Orthorhombic ScMnS3 from first principles

This crystal was derived from ScMnO3 (P21/c) by replacing O by S.

The geometry is from r2SCAN (VASP, 520 eV cutoff) under symmetry constraints. Values from PBEsol (VASP) follow a separate relaxation.

Computing times, on virtual CPUs of a shared Intel Xeon server
Method | k-points | One run
r2SCAN (VASP) | 7×5×4 | not given
PBEsol (VASP) | 7×5×4 | not given
MS1 (VASP) | 7×5×4 | not given
HSE06 (VASP) | 4×3×2 | not given
PBEsol+DMFT (w2dynamics) | 6×6×4 | 9.5 min on 16 CPUs
One run is the wall time to compute the 20-atom cell from scratch, at fixed geometry with those k-points, plus any analysis of its bands, orbitals and charges, which differs between methods. DMFT's k-points and times are for primitive cells, which can have fewer atoms, and one run covers its bands and all the iterations of its loop.

r2SCAN tends to overstate a metal's moments. The formation energy's elemental references include antiferromagnetic fcc Mn and the S8 molecule. The density of states is a broadened average over interpolated bands, and can be 20% or more from the value at the Fermi level itself. The spins were started parallel, and another order may lie lower.

The crystal is orthorhombic, Pnma (No. 62), with a = 6.639 Å, b = 8.999 Å, c = 6.048 Å. Its sites are S 8d (0.177, 0.571, 0.319), 4c (0.456, 1/4, 0.350); Sc 4c (0.113, 1/4, 0.548); Mn 4a (0, 0, 0).

Method | Formation energy (eV/atom) | Spin moment per atom (μB) | Volume per atom (Å³) | Density of states within 0.4 eV of E_F (states/eV per atom)
r2SCAN | −1.492 | 0.80 | 18.07 | 0.19
PBEsol | −1.227 | 0.72 | 16.73 | 0.53

It has no band gap in r2SCAN, and the states at the Fermi level are mainly Mn d and S p. Dynamical mean-field theory (PBEsol+DMFT in w2dynamics; U = 6.8 eV and J = 0.76 eV on Mn d; a static U of 3 eV on S p) describes the paramagnet at 600 K. Such results depend on U and J, and some true Mott insulators stay metals. The paramagnet is a bad metal, in which d electrons of Mn scatter too strongly to form quasiparticles, so it has no mass enhancement. It has unscreened d moments of up to 4.0 μB.